Relaxed structures: ZnSO4

In ZnSO4, every Zn atom was replaced by Mg or Cu. Each began in the structure of ZnSO4, and the atoms and the lattice relaxed within its symmetry.

ZnSO4 (Pnma), unstable to distortion according to a learned potential, relaxed in PBEsol (VASP):
{"group": "Pnma", "cell": {"a": 8.614, "b": 6.677, "c": 4.767}, "sites": [["O", "4c", 0.1256, 0.25, 0.7694], ["O", "4c", 0.1466, 0.75, 0.9533], ["O", "8d", 0.1247, 0.0653, 0.3341], ["S", "4c", 0.178, 0.25, 0.4715], ["Zn", "4a", 0, 0, 0]]}

MgSO4 (Pnma), relaxed in PBEsol (VASP):
{"group": "Pnma", "cell": {"a": 8.606, "b": 6.669, "c": 4.755}, "sites": [["Mg", "4a", 0, 0, 0], ["O", "4c", 0.1237, 0.25, 0.7743], ["O", "4c", 0.1466, 0.75, 0.9625], ["O", "8d", 0.1249, 0.0667, 0.3371], ["S", "4c", 0.1786, 0.25, 0.4765]]}

CuSO4 (Pnma), spin-polarized, relaxed in PBEsol (VASP):
{"group": "Pnma", "cell": {"a": 8.395, "b": 6.613, "c": 4.865}, "sites": [["Cu", "4a", 0, 0, 0], ["O", "4c", 0.1323, 0.25, 0.7406], ["O", "4c", 0.135, 0.75, 0.9301], ["O", "8d", 0.1297, 0.0628, 0.3141], ["S", "4c", 0.1821, 0.25, 0.4526]]}
